Crystal record: PbMgSn3Se2Te3 (Amm2)

PbMgSn3Se2Te3 was derived from PbSn4Se2Te3 (I4mm; itself made from PbSn4Te5 by substitution) by replacing 25% of the Sn by Mg in an ordered pattern.

The geometry is from r2SCAN (VASP, 450 eV cutoff) under symmetry constraints. Single-point runs followed with the hybrid HSE06 (VASP).

Computing times, on virtual CPUs of a shared Intel Xeon server
Method | k-points | One run
r2SCAN (VASP) | 5×5×5 | not given
r2SCAN (GPAW) | 5×5×5 | 91 min on 8 CPUs
HSE06 (VASP) | 3×3×3 | not given
One run is the wall time to compute the 20-atom cell from scratch, at fixed geometry with those k-points, plus any analysis of its bands, orbitals and charges, which differs between methods.

A machine-learned potential finds that this structure, once disturbed, distorts and gains at least 13 meV per atom. Spin-orbit coupling is left out of the properties listed below, though the crystal holds Pb and Te.

Method | Band gap (eV) | Formation energy (eV/atom) | Volume per atom (Å³) | Harmonic-mean electron mass (m_e)
r2SCAN | 0.41 | −0.489 | 30.21 | 0.400
HSE06 | 0.53 | n/a | n/a | n/a

In r2SCAN the gap is indirect; the valence edge is mainly Te p and Sn s; the conduction edge is mainly Sn p. PBEsol in the program VASP disagrees on the band gap, giving 0.12 eV.

At 0 K, the machine-learned potential PET-MAD-S 1.6 finds it unstable, with imaginary vibration at the zone centre (down to 116i cm⁻¹).

data_PbMgSn3Se2Te3
_symmetry_space_group_name_H-M 'Amm2'
_symmetry_Int_Tables_number 38
_cell_length_a 6.25
_cell_length_b 6.254
_cell_length_c 30.918
_cell_angle_alpha 90
_cell_angle_beta 90
_cell_angle_gamma 90
loop_
_atom_site_label
_atom_site_fract_x
_atom_site_fract_y
_atom_site_fract_z
Se1 0 0 0.1034
Se2 0.5 0 0.6027
Se3 0.5 0 0.1905
Se4 0 0 0.6971
Mg1 0 0 0.3987
Sn1 0.5 0 0.8972
Sn2 0.5 0 0.3006
Sn3 0 0 0.7979
Sn4 0 0 0.1933
Sn5 0.5 0 0.6932
Mg2 0.5 0 0.106
Sn6 0 0 0.6048
Te1 0 0 0.4928
Te2 0.5 0 0.014
Te3 0.5 0 0.3984
Te4 0 0 0.8986
Te5 0 0 0.304
Te6 0.5 0 0.7987
Pb1 0 0 0.0033
Pb2 0.5 0 0.5049